Tetragonal CaLa2ThN4 from first principles

The starting structure is a calculated one from the Alexandria database (agm004851358).

Method
The geometry is from HSE06 (420 eV cutoff) under symmetry constraints. Values from r2SCAN, the machine-learned potential PET-OMat-S and r2SCAN+D4 follow a separate relaxation.

Computing times, on virtual CPUs of a shared AMD EPYC server
Method | k-points | One run
HSE06 | 7×7×7 | 37 s on 6 CPUs
r2SCAN | 7×7×7 | 43 s on 1 CPU
r2SCAN+D4 | 7×7×7 | 32 s on 1 CPU
HSEsol | 4×4×4 | 78 s on 1 CPU
PET-OMat-S | n/a | under 1 s on 1 CPU
One run is the wall time to compute the 8-atom cell from scratch, at fixed geometry with those k-points, plus any analysis of its bands, orbitals and charges, which differs between methods.

Spin-orbit coupling is left out of the properties listed below, though the crystal holds Th.

Properties
Band gap (eV): HSE06 gives 1.07, r2SCAN gives 0.51, r2SCAN+D4 gives 0.47
Formation energy (eV/atom): HSE06 gives −1.412, r2SCAN gives −1.576, PET-OMat-S gives −1.423
Volume per atom (Å³): HSE06 gives 17.61, r2SCAN gives 17.78, PET-OMat-S gives 17.85, r2SCAN+D4 gives 17.64
Bulk modulus (GPa): PET-OMat-S gives 122
Harmonic-mean electron mass (m_e): r2SCAN gives 0.348, r2SCAN+D4 gives 0.344
Harmonic-mean hole mass (m_e): r2SCAN gives 0.61, r2SCAN+D4 gives 0.61
Shear modulus (GPa): PET-OMat-S gives 60
Debye temperature from elasticity (K): PET-OMat-S gives 371

PBEsol in a DFT program disagrees on the band gap, giving 0.00 eV.

Stability
At 0 K, PBEsol in a DFT program finds no imaginary vibration at the zone centre.

Structure
{"space_group": "I4/mmm (No. 139)", "abc_angstrom": [5.136, 5.136, 10.681], "angles": [90, 90, 90], "sites": [["N", "4c", 0, 0.5, 0], ["N", "4e", 0, 0, 0.275], ["Ca", "2a", 0, 0, 0], ["La", "4d", 0, 0.5, 0.25], ["Th", "2b", 0, 0, 0.5]]}

Ca has 6 N at 2.57 to 2.94 Å; La has 6 N at 2.58 to 2.67 Å; Th has 6 N at 2.40 to 2.57 Å.